Relaxed structures: VTaTe4

Sheets with different numbers of (001) layers were taken from layered VTaTe4, stacked as in the bulk. Indices refer to the conventional cell of the ordered crystal (P2/m). On the hexagonal axes of the simpler crystal in which V and Ta aren't told apart, (001) is of the type {0001}. Each sheet stands free in vacuum, and its atoms and in-plane lattice relaxed.

VTaTe4 (P2/m), spin-polarized, relaxed in PBE+D3(BJ) (GPAW):
{"group": "P2/m", "cell": {"a": 6.308, "b": 3.624, "c": 6.475, "beta": 90.09}, "sites": [["Ta", "1e", 0.5, 0.5, 0], ["Te", "2m", 0.3265, 0, 0.2766], ["Te", "2n", 0.1594, 0.5, 0.7329], ["V", "1a", 0, 0, 0]]}

A sheet of VTaTe4 (P2/m), 1 layer, spin-polarized, relaxed in PBE+D3(BJ) (GPAW):
6
Lattice="6.2656 0 0 0 3.5979 0 0 0 16.5772" pbc="T T F"
Te 4.229 0 6.476
Te 1 1.799 6.523
V 0 0 8.289
Ta 3.133 1.799 8.289
Te 2.037 0 10.101
Te 5.266 1.799 10.055

A sheet of VTaTe4 (P2/m), 2 layers, spin-polarized, relaxed in PBE+D3(BJ) (GPAW):
12
Lattice="6.2806 0 0 0 3.6066 0 0 0 23.2244" pbc="T T F"
Te 4.245 0 6.53
Te 1.003 1.803 6.573
V 0.011 0 8.346
Ta 3.137 1.803 8.337
Te 2.053 0 10.139
Te 5.278 1.803 10.076
Te 4.226 0 13.086
Te 1.001 1.803 13.149
V 6.268 0 14.878
Ta 3.142 1.803 14.887
Te 2.034 0 16.695
Te 5.276 1.803 16.651
